Relaxed structures: ScAl

Biaxial strain was applied to ScAl in the (001) plane. Positive strain is tensile. The atoms and the rest of the lattice relaxed, so that the only stress is the imposed one.

ScAl (Pm-3m), -2.4% biaxial strain in the (001) plane, relaxed in PBEsol (Quantum ESPRESSO):
{"group": "P4/mmm", "cell": {"a": 3.262, "c": 3.481}, "sites": [["Al", "1a", 0, 0, 0], ["Sc", "1d", 0.5, 0.5, 0.5]]}

ScAl (Pm-3m), -2.4% biaxial strain in the (001) plane, relaxed in LDA (VASP):
{"group": "P4/mmm", "cell": {"a": 3.232, "c": 3.449}, "sites": [["Al", "1a", 0, 0, 0], ["Sc", "1d", 0.5, 0.5, 0.5]]}

ScAl (Pm-3m), -2.4% biaxial strain in the (001) plane, relaxed in r2SCAN (VASP):
{"group": "P4/mmm", "cell": {"a": 3.291, "c": 3.507}, "sites": [["Al", "1a", 0, 0, 0], ["Sc", "1d", 0.5, 0.5, 0.5]]}

ScAl (Pm-3m), -2.4% biaxial strain in the (001) plane, relaxed in PBE (CP2K):
{"group": "P4/mmm", "cell": {"a": 3.298, "c": 3.52}, "sites": [["Al", "1a", 0, 0, 0], ["Sc", "1d", 0.5, 0.5, 0.5]]}

ScAl (Pm-3m), -1.2% biaxial strain in the (001) plane, relaxed in PBEsol (Quantum ESPRESSO):
{"group": "P4/mmm", "cell": {"a": 3.302, "c": 3.405}, "sites": [["Al", "1a", 0, 0, 0], ["Sc", "1d", 0.5, 0.5, 0.5]]}

ScAl (Pm-3m), -1.2% biaxial strain in the (001) plane, relaxed in LDA (VASP):
{"group": "P4/mmm", "cell": {"a": 3.271, "c": 3.375}, "sites": [["Al", "1a", 0, 0, 0], ["Sc", "1d", 0.5, 0.5, 0.5]]}

ScAl (Pm-3m), -1.2% biaxial strain in the (001) plane, relaxed in r2SCAN (VASP):
{"group": "P4/mmm", "cell": {"a": 3.331, "c": 3.434}, "sites": [["Al", "1a", 0, 0, 0], ["Sc", "1d", 0.5, 0.5, 0.5]]}

ScAl (Pm-3m), -1.2% biaxial strain in the (001) plane, relaxed in PBE (CP2K):
{"group": "P4/mmm", "cell": {"a": 3.338, "c": 3.444}, "sites": [["Al", "1a", 0, 0, 0], ["Sc", "1d", 0.5, 0.5, 0.5]]}

ScAl (Pm-3m), +1.2% biaxial strain in the (001) plane, relaxed in PBEsol (Quantum ESPRESSO):
{"group": "P4/mmm", "cell": {"a": 3.382, "c": 3.285}, "sites": [["Al", "1a", 0, 0, 0], ["Sc", "1d", 0.5, 0.5, 0.5]]}

ScAl (Pm-3m), +1.2% biaxial strain in the (001) plane, relaxed in LDA (VASP):
{"group": "P4/mmm", "cell": {"a": 3.351, "c": 3.254}, "sites": [["Al", "1a", 0, 0, 0], ["Sc", "1d", 0.5, 0.5, 0.5]]}

ScAl (Pm-3m), +1.2% biaxial strain in the (001) plane, relaxed in r2SCAN (VASP):
{"group": "P4/mmm", "cell": {"a": 3.412, "c": 3.316}, "sites": [["Al", "1a", 0, 0, 0], ["Sc", "1d", 0.5, 0.5, 0.5]]}

ScAl (Pm-3m), +1.2% biaxial strain in the (001) plane, relaxed in PBE (CP2K):
{"group": "P4/mmm", "cell": {"a": 3.419, "c": 3.32}, "sites": [["Al", "1a", 0, 0, 0], ["Sc", "1d", 0.5, 0.5, 0.5]]}

ScAl (Pm-3m), +2.4% biaxial strain in the (001) plane, relaxed in PBEsol (Quantum ESPRESSO):
{"group": "P4/mmm", "cell": {"a": 3.422, "c": 3.237}, "sites": [["Al", "1a", 0, 0, 0], ["Sc", "1d", 0.5, 0.5, 0.5]]}

ScAl (Pm-3m), +2.4% biaxial strain in the (001) plane, relaxed in LDA (VASP):
{"group": "P4/mmm", "cell": {"a": 3.39, "c": 3.206}, "sites": [["Al", "1a", 0, 0, 0], ["Sc", "1d", 0.5, 0.5, 0.5]]}

ScAl (Pm-3m), +2.4% biaxial strain in the (001) plane, relaxed in r2SCAN (VASP):
{"group": "P4/mmm", "cell": {"a": 3.453, "c": 3.267}, "sites": [["Al", "1a", 0, 0, 0], ["Sc", "1d", 0.5, 0.5, 0.5]]}

ScAl (Pm-3m), +2.4% biaxial strain in the (001) plane, relaxed in PBE (CP2K):
{"group": "P4/mmm", "cell": {"a": 3.46, "c": 3.271}, "sites": [["Al", "1a", 0, 0, 0], ["Sc", "1d", 0.5, 0.5, 0.5]]}

ScAl (Pm-3m), +2.4% biaxial strain in the (001) plane, other dimensions held, relaxed in PBEsol (Quantum ESPRESSO):
{"group": "P4/mmm", "cell": {"a": 3.422, "c": 3.342}, "sites": [["Al", "1a", 0, 0, 0], ["Sc", "1d", 0.5, 0.5, 0.5]]}

ScAl (Pm-3m), +2.4% biaxial strain in the (001) plane, other dimensions held, relaxed in LDA (VASP):
{"group": "P4/mmm", "cell": {"a": 3.39, "c": 3.311}, "sites": [["Al", "1a", 0, 0, 0], ["Sc", "1d", 0.5, 0.5, 0.5]]}

ScAl (Pm-3m), +2.4% biaxial strain in the (001) plane, other dimensions held, relaxed in r2SCAN (VASP):
{"group": "P4/mmm", "cell": {"a": 3.453, "c": 3.372}, "sites": [["Al", "1a", 0, 0, 0], ["Sc", "1d", 0.5, 0.5, 0.5]]}

ScAl (Pm-3m), +2.4% biaxial strain in the (001) plane, other dimensions held, relaxed in PBE (CP2K):
{"group": "P4/mmm", "cell": {"a": 3.46, "c": 3.379}, "sites": [["Al", "1a", 0, 0, 0], ["Sc", "1d", 0.5, 0.5, 0.5]]}
